Relaxed structures: MgCoTi2O6

A uniaxial stress strained MgCoTi2O6 along [1-100]. Positive strain is tensile. The atoms and the rest of the lattice relaxed, so that the only stress is the imposed one.

MgCoTi2O6 (R3), +1.2% uniaxial strain along [1-100], spin-polarized, relaxed in PBE (GPAW):
10
Lattice="-1.4966 2.5341 -4.6574 2.9671 0.0012 -4.6485 -1.4968 -2.5321 -4.6563" pbc="T T T"
Ti -0.032 -0.001 -11.95
Co -0.01 -0.003 -8.995
O -1.583 -0.974 -8.104
O 1.638 -0.839 -8.096
O -0.097 1.82 -8.098
O 0.066 -1.833 -5.873
O -1.673 0.849 -5.869
O 1.569 0.986 -5.861
Mg -0.015 0.007 -4.952
Ti 0.004 0.004 -2.012

MgCoTi2O6 (R3), +2.4% uniaxial strain along [1-100], spin-polarized, relaxed in PBE (GPAW):
10
Lattice="-1.5243 2.5214 -4.6504 2.9923 0.0019 -4.6313 -1.5247 -2.5182 -4.6486" pbc="T T T"
Ti -0.067 -0.003 -11.924
Co -0.021 -0.007 -8.969
O -1.622 -0.965 -8.091
O 1.648 -0.834 -8.074
O -0.115 1.808 -8.077
O 0.05 -1.82 -5.866
O -1.71 0.844 -5.858
O 1.578 0.981 -5.84
Mg -0.032 0.014 -4.946
Ti 0.008 0.007 -2.006

MgCoTi2O6 (R3), +3.6% uniaxial strain along [1-100], spin-polarized, relaxed in PBE (GPAW):
10
Lattice="-1.5533 2.5087 -4.6453 3.0161 0.0028 -4.6143 -1.5539 -2.504 -4.6426" pbc="T T T"
Ti -0.106 -0.005 -11.901
Co -0.035 -0.012 -8.945
O -1.664 -0.955 -8.081
O 1.655 -0.83 -8.055
O -0.134 1.796 -8.058
O 0.031 -1.807 -5.861
O -1.748 0.842 -5.848
O 1.585 0.976 -5.82
Mg -0.051 0.022 -4.941
Ti 0.012 0.012 -2.001

MgCoTi2O6 (R3), +3.6% uniaxial strain along [1-100], other dimensions held, spin-polarized, relaxed in PBE (GPAW):
10
Lattice="-1.5232 2.5467 -4.6657 3.0465 0 -4.6657 -1.5232 -2.5467 -4.6657" pbc="T T T"
Ti -0.017 -0.009 -11.985
Co 0.014 -0.01 -9.004
O -1.621 -0.979 -8.119
O 1.7 -0.856 -8.119
O -0.081 1.828 -8.111
O 0.073 -1.847 -5.9
O -1.707 0.862 -5.883
O 1.633 0.99 -5.879
Mg -0.009 0.012 -4.974
Ti 0.015 0.009 -2.011
